Trigonal CrTiF6 from first principles

CrTiF6 was derived from CrMoF6 (P-1) by replacing Mo by Ti.

VASP relaxed the cell in PBEsol, with PBE PAW potentials (F, Ti_sv, Cr_pv), a 520 eV cutoff, Gaussian smearing of 0.1 eV. A copy was also relaxed with the machine-learned potential PET-OMat-S.

Computing times, on virtual CPUs of a shared AMD EPYC server
Method | k-points | One run
PBEsol (VASP) | 10×10×10 | not given
HSE06 (VASP) | 5×5×5 | not given
PET-OMat-S | n/a | under 1 s on 1 CPU
PBEsol+DMFT (w2dynamics) | 8×8×8 | 14 min on 8 CPUs
One run is the wall time to compute the 8-atom cell from scratch, at fixed geometry with those k-points, plus any analysis of its bands, orbitals and charges, which differs between methods. DMFT's k-points and times are for primitive cells, which can have fewer atoms, and one run covers its bands and all the iterations of its loop.

A machine-learned potential finds that this structure, once disturbed, distorts and gains at least 8 meV per atom. PBEsol often misses the gap of magnetic compounds like this one. The density of states is a broadened average over interpolated bands, and can be 20% or more from the value at the Fermi level itself. The spins were started parallel, and another order may lie lower.

Property | PBEsol | PET-OMat-S
Formation energy (eV/atom) | −2.995 | n/a
Spin moment per atom (μB) | 0.50 | n/a
Volume per atom (Å³) | 12.69 | 15.84
Density of states at E_F (states/eV per atom) | 0.39 | n/a

It has no band gap in PBEsol, and the states at the Fermi level are mainly Ti d and Cr d. Dynamical mean-field theory (PBEsol+DMFT in w2dynamics; U = 5.7 eV and J = 0.7 eV on Cr d; U = 4.6 eV and J = 0.57 eV on Ti d; a static U of 12 eV on F p) describes the paramagnet at 600 K. Such results depend on U and J, and a gap is typically 0.6 eV off. The paramagnet is an insulator, whose states are 91% Cr and Ti d just below the gap and 95% just above. It has a gap of about 1.9 eV and unscreened d moments of up to 3.0 μB.

At 0 K, PET-OMat-S finds it unstable, with imaginary vibration at the zone centre (down to 235i cm⁻¹).

The crystal is trigonal (R-3). Its primitive cell in JSON:
{"lattice_angstrom": [[5.0999, 0.0131, -0.0696], [-0.0121, 5.383, 0.1202], [-2.4938, -2.504, 3.6775]], "species": ["F", "F", "F", "F", "F", "F", "Cr", "Ti"], "fractional": [[0.1398, 0.2512, 0.8848], [0.8602, 0.7488, 0.1152], [0.255, 0.7488, 0.8886], [0.745, 0.2512, 0.1114], [0.3664, 0.2512, 0.5062], [0.6336, 0.7488, 0.4938], [0.0, 0.0, 0.0], [0.5, 0.5, 0.0]]}